Relaxed structures: Y5GeTe4

Films of Y5GeTe4 with (001) faces were cut to different thicknesses. Each has the bulk's composition, and bare surfaces. The in-plane lattice was held at the bulk's, and all atoms relaxed.

Y5GeTe4 (I4/m), relaxed in PBEsol:
{"group": "I4/m", "cell": {"a": 9.563, "c": 6.01}, "sites": [["Ge", "2b", 0, 0, 0.5], ["Te", "8h", 0.0915, 0.6938, 0], ["Y", "2a", 0, 0, 0], ["Y", "8h", 0.0982, 0.7236, 0.5]]}

Y5GeTe4 (I4/m), relaxed in r2SCAN+rVV10:
{"group": "I4/m", "cell": {"a": 9.662, "c": 6.07}, "sites": [["Ge", "2b", 0, 0, 0.5], ["Te", "8h", 0.0922, 0.6944, 0], ["Y", "2a", 0, 0, 0], ["Y", "8h", 0.0965, 0.725, 0.5]]}

The (001) surface of Y5GeTe4 (I4/m), 6.0 Å film, relaxed in r2SCAN:
20
Lattice="9.7087 0 0 0 9.7087 0 0 0 16.005" pbc="T T F"
Te 5.781 1.889 6.151
Te 1.889 3.927 6.151
Te 7.819 5.781 6.151
Te 3.927 7.819 6.151
Ge 0 0 6.47
Y 4.854 4.854 6.738
Y 2.699 0.945 6.775
Y 8.764 2.699 6.775
Y 0.945 7.01 6.775
Y 7.01 8.764 6.775
Y 5.799 2.155 9.23
Y 2.155 3.909 9.23
Y 7.553 5.799 9.23
Y 3.909 7.553 9.23
Y 0 0 9.267
Ge 4.854 4.854 9.535
Te 2.965 0.927 9.854
Te 8.782 2.965 9.854
Te 0.927 6.744 9.854
Te 6.744 8.782 9.854

The (001) surface of Y5GeTe4 (I4/m), 6.0 Å film, relaxed in PBEsol:
20
Lattice="9.5626 0 0 0 9.5626 0 0 0 16.005" pbc="T T F"
Te 5.696 1.861 6.157
Te 1.861 3.867 6.157
Te 7.701 5.696 6.157
Te 3.867 7.701 6.157
Ge 0 0 6.481
Y 4.781 4.781 6.746
Y 2.682 0.934 6.798
Y 8.629 2.682 6.798
Y 0.934 6.88 6.798
Y 6.88 8.629 6.798
Y 5.715 2.099 9.207
Y 2.099 3.847 9.207
Y 7.463 5.715 9.207
Y 3.847 7.463 9.207
Y 0 0 9.258
Ge 4.781 4.781 9.524
Te 2.92 0.915 9.848
Te 8.648 2.92 9.848
Te 0.915 6.643 9.848
Te 6.643 8.648 9.848

The (001) surface of Y5GeTe4 (I4/m), 6.0 Å film, relaxed in r2SCAN+rVV10:
20
Lattice="9.6619 0 0 0 9.6619 0 0 0 16.005" pbc="T T F"
Te 5.75 1.88 6.151
Te 1.88 3.912 6.151
Te 7.782 5.75 6.151
Te 3.912 7.782 6.151
Ge 0 0 6.472
Y 4.831 4.831 6.741
Y 2.693 0.944 6.777
Y 8.718 2.693 6.777
Y 0.944 6.968 6.777
Y 6.968 8.718 6.777
Y 5.775 2.138 9.228
Y 2.138 3.887 9.228
Y 7.524 5.775 9.228
Y 3.887 7.524 9.228
Y 0 0 9.264
Ge 4.831 4.831 9.533
Te 2.951 0.919 9.854
Te 8.743 2.951 9.854
Te 0.919 6.711 9.854
Te 6.711 8.743 9.854

The (001) surface of Y5GeTe4 (I4/m), 9.0 Å film, relaxed in r2SCAN:
30
Lattice="9.7087 0 0 0 9.7087 0 0 0 19.0099" pbc="T T F"
Te 5.777 1.921 6.248
Te 1.921 3.932 6.248
Te 7.787 5.777 6.248
Te 3.932 7.787 6.248
Ge 0 0 6.468
Y 2.687 0.919 6.594
Y 8.79 2.687 6.594
Y 0.919 7.021 6.594
Y 7.021 8.79 6.594
Y 4.854 4.854 6.763
Y 0 0 9.505
Te 2.982 0.885 9.505
Y 5.812 2.171 9.505
Te 8.824 2.982 9.505
Y 2.171 3.897 9.505
Ge 4.854 4.854 9.505
Y 7.538 5.812 9.505
Te 0.885 6.727 9.505
Y 3.897 7.538 9.505
Te 6.727 8.824 9.505
Y 4.854 4.854 12.247
Y 2.687 0.919 12.416
Y 8.79 2.687 12.416
Y 0.919 7.021 12.416
Y 7.021 8.79 12.416
Ge 0 0 12.542
Te 5.777 1.921 12.762
Te 1.921 3.932 12.762
Te 7.787 5.777 12.762
Te 3.932 7.787 12.762

The (001) surface of Y5GeTe4 (I4/m), 9.0 Å film, relaxed in PBEsol:
30
Lattice="9.5626 0 0 0 9.5626 0 0 0 19.0099" pbc="T T F"
Te 5.684 1.889 6.291
Te 1.889 3.878 6.291
Te 7.674 5.684 6.291
Te 3.878 7.674 6.291
Ge 0 0 6.516
Y 2.67 0.92 6.631
Y 8.643 2.67 6.631
Y 0.92 6.892 6.631
Y 6.892 8.643 6.631
Y 4.781 4.781 6.782
Y 0 0 9.505
Te 2.941 0.867 9.505
Y 5.736 2.121 9.505
Te 8.696 2.941 9.505
Y 2.121 3.827 9.505
Ge 4.781 4.781 9.505
Y 7.441 5.736 9.505
Te 0.867 6.621 9.505
Y 3.827 7.441 9.505
Te 6.621 8.696 9.505
Y 4.781 4.781 12.228
Y 2.67 0.92 12.379
Y 8.643 2.67 12.379
Y 0.92 6.892 12.379
Y 6.892 8.643 12.379
Ge 0 0 12.494
Te 5.684 1.889 12.719
Te 1.889 3.878 12.719
Te 7.674 5.684 12.719
Te 3.878 7.674 12.719

The (001) surface of Y5GeTe4 (I4/m), 9.0 Å film, relaxed in r2SCAN+rVV10:
30
Lattice="9.6619 0 0 0 9.6619 0 0 0 19.0099" pbc="T T F"
Te 5.746 1.911 6.257
Te 1.911 3.916 6.257
Te 7.751 5.746 6.257
Te 3.916 7.751 6.257
Ge 0 0 6.481
Y 2.683 0.92 6.601
Y 8.742 2.683 6.601
Y 0.92 6.979 6.601
Y 6.979 8.742 6.601
Y 4.831 4.831 6.768
Y 0 0 9.505
Te 2.967 0.879 9.505
Y 5.785 2.155 9.505
Te 8.783 2.967 9.505
Y 2.155 3.877 9.505
Ge 4.831 4.831 9.505
Y 7.507 5.785 9.505
Te 0.879 6.695 9.505
Y 3.877 7.507 9.505
Te 6.695 8.783 9.505
Y 4.831 4.831 12.242
Y 2.683 0.92 12.409
Y 8.742 2.683 12.409
Y 0.92 6.979 12.409
Y 6.979 8.742 12.409
Ge 0 0 12.529
Te 5.746 1.911 12.753
Te 1.911 3.916 12.753
Te 7.751 5.746 12.753
Te 3.916 7.751 12.753

The (001) surface of Y5GeTe4 (I4/m), 12.0 Å film, relaxed in r2SCAN:
40
Lattice="9.7087 0 0 0 9.7087 0 0 0 22.0149" pbc="T T F"
Te 5.778 1.909 6.179
Te 1.909 3.931 6.179
Te 7.8 5.778 6.179
Te 3.931 7.8 6.179
Ge 0 0 6.501
Y 2.686 0.928 6.651
Y 8.78 2.686 6.651
Y 0.928 7.023 6.651
Y 7.023 8.78 6.651
Y 4.854 4.854 6.777
Y 5.792 2.179 9.355
Y 2.179 3.917 9.355
Y 7.529 5.792 9.355
Y 3.917 7.529 9.355
Y 0 0 9.55
Te 2.966 0.894 9.591
Te 8.815 2.966 9.591
Ge 4.854 4.854 9.557
Te 0.894 6.743 9.591
Te 6.743 8.815 9.591
Te 5.748 1.888 12.424
Te 1.888 3.961 12.424
Te 7.82 5.748 12.424
Te 3.961 7.82 12.424
Ge 0 0 12.458
Y 4.854 4.854 12.465
Y 2.675 0.937 12.66
Y 8.771 2.675 12.66
Y 0.937 7.034 12.66
Y 7.034 8.771 12.66
Y 0 0 15.238
Y 5.783 2.168 15.364
Y 2.168 3.926 15.364
Y 7.54 5.783 15.364
Y 3.926 7.54 15.364
Ge 4.854 4.854 15.514
Te 2.946 0.924 15.836
Te 8.785 2.946 15.836
Te 0.924 6.763 15.836
Te 6.763 8.785 15.836

The (001) surface of Y5GeTe4 (I4/m), 12.0 Å film, relaxed in PBEsol:
40
Lattice="9.5626 0 0 0 9.5626 0 0 0 22.0149" pbc="T T F"
Te 5.688 1.876 6.215
Te 1.876 3.875 6.215
Te 7.687 5.688 6.215
Te 3.875 7.687 6.215
Ge 0 0 6.56
Y 2.671 0.927 6.722
Y 8.636 2.671 6.722
Y 0.927 6.892 6.722
Y 6.892 8.636 6.722
Y 4.781 4.781 6.805
Y 5.72 2.125 9.345
Y 2.125 3.843 9.345
Y 7.438 5.72 9.345
Y 3.843 7.438 9.345
Y 0 0 9.554
Te 2.929 0.879 9.638
Te 8.683 2.929 9.638
Ge 4.781 4.781 9.573
Te 0.879 6.634 9.638
Te 6.634 8.683 9.638
Ge 0 0 12.442
Te 5.661 1.853 12.376
Te 1.853 3.902 12.376
Te 7.71 5.661 12.376
Te 3.902 7.71 12.376
Y 4.781 4.781 12.461
Y 2.657 0.938 12.669
Y 8.624 2.657 12.669
Y 0.938 6.906 12.669
Y 6.906 8.624 12.669
Y 0 0 15.21
Y 5.708 2.111 15.292
Y 2.111 3.854 15.292
Y 7.452 5.708 15.292
Y 3.854 7.452 15.292
Ge 4.781 4.781 15.455
Te 2.905 0.907 15.8
Te 8.656 2.905 15.8
Te 0.907 6.657 15.8
Te 6.657 8.656 15.8

The (001) surface of Y5GeTe4 (I4/m), 12.0 Å film, relaxed in r2SCAN+rVV10:
40
Lattice="9.6619 0 0 0 9.6619 0 0 0 22.0149" pbc="T T F"
Te 5.746 1.898 6.189
Te 1.898 3.915 6.189
Te 7.764 5.746 6.189
Te 3.915 7.764 6.189
Ge 0 0 6.518
Y 2.682 0.93 6.665
Y 8.732 2.682 6.665
Y 0.93 6.98 6.665
Y 6.98 8.732 6.665
Y 4.831 4.831 6.786
Y 5.768 2.162 9.356
Y 2.162 3.894 9.356
Y 7.5 5.768 9.356
Y 3.894 7.5 9.356
Y 0 0 9.552
Te 2.953 0.888 9.601
Te 8.774 2.953 9.601
Ge 4.831 4.831 9.563
Te 0.888 6.709 9.601
Te 6.709 8.774 9.601
Te 5.719 1.878 12.414
Te 1.878 3.943 12.414
Te 7.784 5.719 12.414
Te 3.943 7.784 12.414
Ge 0 0 12.452
Y 4.831 4.831 12.463
Y 2.669 0.937 12.659
Y 8.725 2.669 12.659
Y 0.937 6.993 12.659
Y 6.993 8.725 12.659
Y 0 0 15.229
Y 5.761 2.149 15.35
Y 2.149 3.901 15.35
Y 7.513 5.761 15.35
Y 3.901 7.513 15.35
Ge 4.831 4.831 15.497
Te 2.933 0.916 15.826
Te 8.746 2.933 15.826
Te 0.916 6.729 15.826
Te 6.729 8.746 15.826
